Relaxed structures: Ti3Nb

Shear strain was applied to Ti3Nb between [100] and [010]. The strain is the decrease of the right angle between them, in hundredths of a radian. Indices refer to the conventional cell of the ordered crystal (Pmmn). Only the atoms relaxed in the strained cells.

Ti3Nb (Pmmn), unstable to distortion according to a learned potential, relaxed in r2SCAN (VASP):
{"group": "Pmmn", "origin": 2, "cell": {"a": 4.715, "b": 5.623, "c": 5.261}, "sites": [["Nb", "2b", 0.25, 0.75, 0.1253], ["Ti", "2a", 0.25, 0.25, 0.1431], ["Ti", "4e", 0.25, 0.0014, 0.6385]]}

Ti3Nb (Pmmn), unstable to distortion according to a learned potential, relaxed in PBEsol (VASP):
{"group": "Pmmn", "origin": 2, "cell": {"a": 4.672, "b": 5.548, "c": 5.182}, "sites": [["Nb", "2b", 0.25, 0.75, 0.125], ["Ti", "2a", 0.25, 0.25, 0.1436], ["Ti", "4e", 0.25, 0.0017, 0.6374]]}

Ti3Nb (Pmmn), +0.75% shear strain between [100] and [010], relaxed in r2SCAN (VASP):
{"group": "P2/c", "cell": {"a": 4.714, "b": 5.261, "c": 7.311, "beta": 129.72}, "sites": [["Nb", "2f", 0.5, 0.1253, 0.25], ["Ti", "2e", 0, 0.1431, 0.75], ["Ti", "4g", 0.2488, 0.3614, 0.4986]]}

Ti3Nb (Pmmn), +0.75% shear strain between [100] and [010], relaxed in PBEsol (VASP):
{"group": "P2/c", "cell": {"a": 4.672, "b": 5.182, "c": 7.226, "beta": 129.85}, "sites": [["Nb", "2f", 0.5, 0.125, 0.25], ["Ti", "2e", 0, 0.1436, 0.75], ["Ti", "4g", 0.2484, 0.3626, 0.4983]]}

Ti3Nb (Pmmn), +1.5% shear strain between [100] and [010], relaxed in r2SCAN (VASP):
{"group": "P2/c", "cell": {"a": 4.714, "b": 5.261, "c": 7.283, "beta": 129.47}, "sites": [["Nb", "2f", 0.5, 0.1253, 0.25], ["Ti", "2e", 0, 0.143, 0.75], ["Ti", "4g", 0.2489, 0.3615, 0.4986]]}

Ti3Nb (Pmmn), +1.5% shear strain between [100] and [010], relaxed in PBEsol (VASP):
{"group": "P2/c", "cell": {"a": 4.672, "b": 5.182, "c": 7.199, "beta": 129.6}, "sites": [["Nb", "2f", 0.5, 0.125, 0.25], ["Ti", "2e", 0, 0.1436, 0.75], ["Ti", "4g", 0.2485, 0.3626, 0.4983]]}

Ti3Nb (Pmmn), +2.25% shear strain between [100] and [010], relaxed in r2SCAN (VASP):
{"group": "P2/c", "cell": {"a": 4.715, "b": 5.261, "c": 7.256, "beta": 129.22}, "sites": [["Nb", "2f", 0.5, 0.1253, 0.25], ["Ti", "2e", 0, 0.1429, 0.75], ["Ti", "4g", 0.249, 0.3615, 0.4986]]}

Ti3Nb (Pmmn), +2.25% shear strain between [100] and [010], relaxed in PBEsol (VASP):
{"group": "P2/c", "cell": {"a": 4.672, "b": 5.182, "c": 7.173, "beta": 129.34}, "sites": [["Nb", "2f", 0.5, 0.125, 0.25], ["Ti", "2e", 0, 0.1435, 0.75], ["Ti", "4g", 0.2486, 0.3627, 0.4983]]}
